Relaxed structures: ScSbSeTe2

In ScSbSeTe2, one Sc atom in 6 (9-fold site) was replaced by Ge, Sn or Pb. All runs used one cell of 30 atoms, in which the atoms and the lattice relaxed.

ScSbSeTe2 (Cm), relaxed in PBE+D3(BJ) (VASP):
{"group": "Cm", "cell": {"a": 13.802, "b": 3.895, "c": 9.909, "beta": 93.31}, "sites": [["Sb", "2a", 0.0168, 0, 0.803], ["Sb", "2a", 0.2146, 0, 0.2307], ["Sc", "2a", 0.3056, 0.5, 0.823], ["Sc", "2a", 0.4928, 0.5, 0.1285], ["Se", "2a", 0.3569, 0, 0.0217], ["Se", "2a", 0.4022, 0, 0.6558], ["Te", "2a", 0.0479, 0.5, 0.3475], ["Te", "2a", 0.1249, 0.5, 0.9868], ["Te", "2a", 0.1891, 0, 0.6603], ["Te", "2a", 0.3491, 0.5, 0.3428]]}

Ge substituting for Sc (9-fold site) in ScSbSeTe2 (Cm), 1 in 6, spin-polarized, relaxed in PBE+D3(BJ) (VASP):
30
Lattice="6.9387 5.8721 0.1401 -6.9387 5.8721 -0.1401 -0.7176 0 9.8496" pbc="T T T"
Te -1.794 2.002 0.125
Te -1.777 5.872 0.148
Te -1.794 9.742 0.125
Sc -4.418 5.872 1.685
Sb 6.555 5.872 1.749
Sc 2.6 3.935 1.86
Sc 2.6 7.809 1.86
Sb -0.387 3.935 2.033
Sb -0.387 7.809 2.033
Te -2.922 3.925 3.35
Te -2.922 7.819 3.35
Se 1.084 1.969 3.41
Se 1.086 5.872 3.438
Te 4.257 5.872 3.398
Se 1.084 9.776 3.41
Te -4.992 5.872 6.11
Te -1.198 2.061 6.364
Te -1.198 9.683 6.364
Te 1.546 3.945 6.537
Te -1.121 5.872 6.484
Te 1.546 7.799 6.537
Sb -3.635 3.848 7.625
Sb -3.635 7.896 7.625
Ge -7.151 5.872 7.796
Sb 3.422 5.872 7.751
Sc -0.547 3.951 8.686
Sc -0.547 7.794 8.686
Se 1.302 2.041 9.743
Se 1.273 5.872 9.72
Se 1.302 9.703 9.743

Sn substituting for Sc (9-fold site) in ScSbSeTe2 (Cm), 1 in 6, spin-polarized, relaxed in PBE+D3(BJ) (VASP):
30
Lattice="6.9842 5.843 0.1702 -6.9842 5.843 -0.1702 -0.6818 0 9.9535" pbc="T T T"
Te -1.799 1.989 0.136
Te -1.75 5.843 0.13
Te -1.799 9.697 0.136
Sc -4.468 5.843 1.663
Sc 2.611 3.909 1.901
Sb 6.567 5.843 1.875
Sc 2.611 7.777 1.901
Sb -0.394 3.924 2.035
Sb -0.394 7.763 2.035
Te -2.95 3.921 3.323
Te -2.95 7.765 3.323
Se 1.086 1.957 3.447
Se 1.086 9.729 3.447
Se 1.087 5.843 3.461
Te 4.238 5.843 3.474
Te -4.887 5.843 6.076
Te -1.249 2.201 6.37
Te -1.249 9.485 6.37
Te -1.052 5.843 6.549
Te 1.599 3.927 6.661
Te 1.599 7.759 6.661
Sb -3.558 3.819 7.674
Sb -3.558 7.867 7.674
Sn -7.185 5.843 7.925
Sb 3.418 5.843 7.88
Sc -0.467 3.925 8.799
Sc -0.467 7.761 8.799
Se 1.337 5.843 9.843
Se 1.355 2.04 9.868
Se 1.355 9.646 9.868

Pb substituting for Sc (9-fold site) in ScSbSeTe2 (Cm), 1 in 6, spin-polarized, relaxed in PBE+D3(BJ) (VASP):
30
Lattice="6.9923 5.8465 0.175 -6.9923 5.8465 -0.175 -0.6769 0 10.0044" pbc="T T T"
Te -1.796 1.987 0.142
Te -1.737 5.846 0.129
Te -1.796 9.706 0.142
Sc -4.484 5.846 1.662
Sc 2.606 3.909 1.913
Sb 6.566 5.846 1.926
Sc 2.606 7.784 1.913
Sb -0.396 3.92 2.041
Sb -0.396 7.773 2.041
Te -2.958 3.926 3.313
Te -2.958 7.767 3.313
Se 1.073 1.956 3.475
Se 1.077 5.846 3.478
Te 4.22 5.846 3.493
Se 1.073 9.737 3.475
Te -4.796 5.846 6.036
Te -1.296 2.268 6.362
Te -1.296 9.425 6.362
Te -1.02 5.846 6.607
Te 1.606 3.922 6.722
Te 1.606 7.771 6.722
Sb -3.526 3.823 7.701
Sb -3.526 7.87 7.701
Sb 3.404 5.846 7.927
Pb -7.171 5.846 7.96
Sc -0.453 3.917 8.86
Sc -0.453 7.776 8.86
Se 1.362 2.049 9.942
Se 1.343 5.846 9.904
Se 1.362 9.644 9.942
